Relaxed structures: In4PSb3

One point defect at a time was put into In4PSb3: In-on-P antisite; Sb vacancy (site 1 of 2). The perfect cell has 32 atoms. Its lattice was held, and the atoms relaxed.

In4PSb3 (Pmm2), relaxed in PBE (VASP):
{"group": "Pmm2", "cell": {"a": 4.57, "b": 9.17, "c": 6.445}, "sites": [["In", "1c", 0.5, 0, 0.5115], ["In", "1d", 0.5, 0.5, 0.4657], ["In", "2g", 0, 0.2693, 0.0129], ["P", "1b", 0, 0.5, 0.2504], ["Sb", "1a", 0, 0, 0.2478], ["Sb", "2h", 0.5, 0.2606, 0.7494]]}

A neutral In-on-P antisite in In4PSb3 (Pmm2), 32-atom cell, relaxed in PBE (VASP):
{"group": "Fmm2", "cell": {"a": 18.279, "b": 18.34, "c": 12.89}, "sites": [["In", "4a", 0, 0, 0.1242], ["In", "8c", 0, 0.1112, 0.7484], ["In", "8c", 0, 0.1312, 0.2403], ["In", "8d", 0.1198, 0, 0.5132], ["In", "8d", 0.139, 0, 0.0243], ["In", "16e", 0.1263, 0.2497, 0.4933], ["In", "16e", 0.2483, 0.116, 0.7434], ["P", "4a", 0, 0, 0.625], ["P", "8d", 0.2393, 0, 0.6264], ["Sb", "8b", 0.25, 0.25, 0.1263], ["Sb", "8c", 0, 0.2396, 0.6219], ["Sb", "16e", 0.1249, 0.1204, 0.3721], ["Sb", "16e", 0.1256, 0.1182, 0.8785]]}

A neutral Sb vacancy (site 1 of 2) in In4PSb3 (Pmm2), 32-atom cell, relaxed in PBE (VASP):
31
Lattice="-9.1396 0 -6.4452 9.1396 0 -6.4452 0 -9.17 -6.4452" pbc="T T T"
In 2.285 -8.335 -16.474
Sb 0.168 -9.157 -14.537
Sb 4.402 -9.157 -14.537
P 0.002 -4.62 -14.451
In -4.324 -6.754 -13.181
In -0.068 -6.755 -12.958
In 4.638 -6.755 -12.958
In 0.088 -2.528 -12.881
Sb 2.285 -6.773 -11.293
Sb -2.298 -2.373 -11.297
Sb -2.329 -6.791 -11.168
Sb 6.899 -6.791 -11.168
Sb 2.285 -2.076 -11.117
In -2.191 -0.046 -9.658
In -6.855 -5.112 -9.485
In 2.285 -4.5 -9.518
In -2.338 -4.518 -9.397
In 6.907 -4.518 -9.397
P 0.022 -4.557 -8.072
P 4.548 -4.557 -8.072
Sb -4.592 -0.095 -8.066
P -4.572 -4.62 -8.006
In -0.246 -6.754 -6.735
In 0.077 -2.444 -6.505
In 4.493 -2.444 -6.505
In -4.658 -2.528 -6.436
Sb -2.272 -2.373 -4.852
Sb 2.285 -2.632 -4.72
In 2.285 -0.066 -3.375
In -2.378 -0.046 -3.213
Sb 0.022 -0.095 -1.621
